Relaxed structures: SrCuO2

The amount of W in SrCuO2 was varied, by putting it in place of one Cu atom in cells of 32 and 16 atoms. In each cell the atoms and the lattice relaxed.

SrCuO2 (Cmcm), relaxed in r2SCAN+SOC:
{"group": "Cmcm", "cell": {"a": 3.595, "b": 16.145, "c": 3.927}, "sites": [["Cu", "4c", 0, 0.4382, 0.75], ["O", "4c", 0, 0.3211, 0.75], ["O", "4c", 0, 0.4451, 0.25], ["Sr", "4c", 0, 0.1674, 0.75]]}

W substituting for Cu in SrCuO2 (Cmcm), 12.5% W, relaxed in r2SCAN:
32
Lattice="0 0 8.1032 7.2463 0.035 -4.0516 1.8502 8.0636 -4.0516" pbc="T T T"
Sr 7.292 2.682 -5.064
O 7.266 5.172 -5.064
Cu 7.296 7.082 -5.064
Sr 5.518 5.35 -3.155
Cu 5.456 1.012 -3.05
O 7.225 7.193 -3.082
O 5.499 2.908 -3.039
O 3.392 7.195 -2.851
O 1.898 0.873 -1.013
O 5.47 0.908 -1.013
Sr 3.669 2.651 -1.013
Sr 7.228 2.707 -1.013
O 7.262 5.168 -1.013
O 3.755 5.261 -1.013
W 3.67 7.116 -1.013
Cu 7.137 7.089 -1.013
O 3.392 7.195 0.825
Cu 1.832 1.05 0.938
Cu 5.456 1.012 1.024
O 1.895 2.938 0.973
O 5.499 2.908 1.014
Sr 5.518 5.35 1.13
Sr 1.728 5.358 1.139
O 7.225 7.193 1.056
O 5.441 0.917 3.039
O 1.866 0.971 3.039
Sr 3.682 2.719 3.039
O 3.723 5.19 3.039
Cu 3.8 7.063 3.039
Sr 1.728 5.358 4.939
Cu 1.832 1.05 5.139
O 1.895 2.938 5.104

W substituting for Cu in SrCuO2 (Cmcm), 12.5% W, relaxed in PBEsol:
32
Lattice="0 0 8.0567 7.2 0.0372 -4.0284 1.8411 8.0098 -4.0284" pbc="T T T"
Sr 7.248 2.662 -5.035
O 7.226 5.125 -5.035
Cu 7.262 7.027 -5.035
Sr 5.487 5.314 -3.142
Cu 5.42 1.013 -3.032
O 5.468 2.899 -3.02
O 7.177 7.146 -3.047
O 3.366 7.147 -2.845
O 1.89 0.867 -1.007
O 5.435 0.902 -1.007
Sr 3.646 2.632 -1.007
Sr 7.176 2.693 -1.007
O 7.216 5.124 -1.007
O 3.741 5.22 -1.007
Cu 7.056 7.037 -1.007
W 3.662 7.069 -1.007
O 3.366 7.147 0.831
Cu 1.83 1.045 0.942
Cu 5.42 1.013 1.018
O 1.893 2.926 0.965
O 5.468 2.899 1.006
O 7.177 7.146 1.033
Sr 1.715 5.324 1.133
Sr 5.487 5.314 1.127
O 5.4 0.916 3.021
O 1.847 0.979 3.021
Sr 3.658 2.707 3.021
O 3.705 5.15 3.021
Cu 3.781 7.012 3.021
Sr 1.715 5.324 4.91
Cu 1.83 1.045 5.101
O 1.893 2.926 5.077

W substituting for Cu in SrCuO2 (Cmcm), 12.5% W, relaxed in r2SCAN+SOC:
32
Lattice="0 0 8.104 7.2443 0.0359 -4.052 1.8507 8.0643 -4.052" pbc="T T T"
Sr 7.289 2.683 -5.065
O 7.265 5.173 -5.065
Cu 7.294 7.083 -5.065
Sr 5.518 5.35 -3.155
Cu 5.455 1.013 -3.051
O 7.225 7.195 -3.087
O 5.499 2.909 -3.041
O 3.392 7.196 -2.851
O 1.896 0.874 -1.013
O 5.469 0.908 -1.013
Sr 3.668 2.652 -1.013
Sr 7.226 2.707 -1.013
O 7.258 5.169 -1.013
O 3.752 5.261 -1.013
W 3.671 7.116 -1.013
Cu 7.135 7.089 -1.013
O 3.392 7.196 0.825
Cu 1.832 1.051 0.939
Cu 5.455 1.013 1.025
O 1.896 2.938 0.974
O 5.499 2.909 1.015
Sr 1.729 5.359 1.139
Sr 5.518 5.35 1.129
O 7.225 7.195 1.061
O 5.439 0.916 3.039
O 1.866 0.971 3.039
Sr 3.681 2.721 3.039
O 3.721 5.192 3.039
Cu 3.799 7.065 3.039
Sr 1.729 5.359 4.939
Cu 1.832 1.051 5.139
O 1.896 2.938 5.104

W substituting for Cu in SrCuO2 (Cmcm), 12.5% W, relaxed in HSE06 (doubtful: the cells may differ in a second way, such as a distortion that only some of them made, so their differences needn't come from the stated change):
32
Lattice="0 0 8.343 7.2996 0.0253 -4.1715 1.8536 7.9351 -4.1715" pbc="T T T"
O 7.26 5.112 -5.214
Cu 7.333 6.974 -5.214
O 7.282 7.041 -3.373
Sr 5.54 5.266 -3.259
Cu 5.493 0.969 -3.152
O 5.556 2.856 -3.143
O 3.467 7.069 -2.881
O 1.866 0.879 -1.043
O 5.484 0.892 -1.043
Sr 3.666 2.601 -1.043
Sr 7.235 2.654 -1.043
O 7.356 5.078 -1.043
O 3.875 5.172 -1.043
W 3.688 7.001 -1.043
Cu 7.204 6.968 -1.043
O 3.467 7.069 0.796
Cu 1.822 1.034 0.952
O 1.924 2.899 0.962
Cu 5.493 0.969 1.066
O 5.556 2.856 1.057
Sr 1.731 5.289 1.228
Sr 5.54 5.266 1.173
O 7.282 7.041 1.287
O 5.481 0.896 3.129
O 1.845 0.974 3.129
Sr 3.714 2.646 3.129
Sr 7.319 2.634 3.129
O 3.729 5.087 3.129
Cu 3.767 6.95 3.129
Sr 1.731 5.289 5.029
Cu 1.822 1.034 5.306
O 1.924 2.899 5.296

W substituting for Cu in SrCuO2 (Cmcm), 25% W, relaxed in r2SCAN:
16
Lattice="-3.6647 -0.0249 4.2865 3.6647 0.0249 4.2865 1.8816 7.9562 0" pbc="T T T"
Sr 1.76 5.255 1.128
O -1.81 0.814 3.215
O 1.891 1.009 3.215
Sr -0.018 2.638 3.215
O 0.232 5.05 3.215
O 3.787 5.198 3.215
Cu 0.15 6.912 3.215
W 3.698 7.103 3.215
O 3.467 7.056 5.071
Cu -1.817 0.981 5.217
O -1.725 2.868 5.243
Sr 1.76 5.255 5.302
Cu 1.847 1.006 5.5
O 1.94 2.893 5.473
O -0.198 7.031 5.645
Sr 0.087 2.581 7.501

W substituting for Cu in SrCuO2 (Cmcm), 25% W, relaxed in PBEsol:
16
Lattice="-3.6577 -0.0269 4.2655 3.6577 0.0269 4.2655 1.8826 7.881 0" pbc="T T T"
Sr 1.744 5.208 1.127
O -1.809 0.804 3.199
O 1.885 1.026 3.199
Sr -0.028 2.611 3.199
O 0.26 4.99 3.199
O 3.804 5.147 3.199
Cu 0.162 6.838 3.199
W 3.69 7.044 3.199
O 3.438 6.985 5.054
Cu -1.806 0.967 5.201
O -1.704 2.844 5.2
Sr 1.744 5.208 5.271
Cu 1.851 0.994 5.463
O 1.953 2.871 5.464
O -0.22 6.958 5.609
Sr 0.099 2.552 7.465

W substituting for Cu in SrCuO2 (Cmcm), 25% W, relaxed in r2SCAN+SOC:
16
Lattice="-3.6603 -0.0244 4.2865 3.6603 0.0244 4.2865 1.878 7.959 0" pbc="T T T"
Sr 1.759 5.257 1.127
O -1.809 0.814 3.215
O 1.886 1.008 3.215
Sr -0.018 2.64 3.215
O 0.229 5.053 3.215
O 3.776 5.199 3.215
Cu 0.15 6.915 3.215
W 3.693 7.105 3.215
O 3.467 7.058 5.072
Cu -1.816 0.982 5.217
O -1.724 2.869 5.245
Sr 1.759 5.257 5.303
Cu 1.845 1.006 5.499
O 1.936 2.894 5.471
O -0.193 7.033 5.645
Sr 0.084 2.583 7.501
